Relaxed structures: Cr2Se3

In Cr2Se3, every Cr atom was replaced by V or Fe. Each began in the structure of Cr2Se3, and the atoms and the lattice relaxed within its symmetry.

V2Se3 (P-31c), spin-polarized, unstable to distortion according to a learned potential, relaxed in PBEsol (VASP) (doubtful: it relaxed to a cell whose proportions differ from the given one's by over 8%):
{"group": "P-31c", "cell": {"a": 5.869, "c": 11.883}, "sites": [["Se", "12i", 0.0091, 0.3345, 0.6285], ["V", "2b", 0, 0, 0], ["V", "2c", "1/3", "2/3", 0.25], ["V", "4f", "1/3", "2/3", 0.0024]]}

V2Se3 (P-31c), held on the lattice of Cr2Se3, spin-polarized, relaxed in r2SCAN (VASP):
{"group": "P-31c", "cell": {"a": 6.332, "c": 11.778}, "sites": [["Se", "12i", 0.0087, 0.3367, 0.1232], ["V", "2b", 0, 0, 0], ["V", "2c", "1/3", "2/3", 0.25], ["V", "4f", "1/3", "2/3", 0.5162]]}

V2Se3 (P-31c), held on the lattice of Cr2Se3, spin-polarized, relaxed in PBEsol (VASP):
{"group": "P-31c", "cell": {"a": 6.239, "c": 11.465}, "sites": [["Se", "12i", 0.0011, 0.3335, 0.6266], ["V", "2b", 0, 0, 0], ["V", "2c", "1/3", "2/3", 0.25], ["V", "4f", "1/3", "2/3", 0.5015]]}
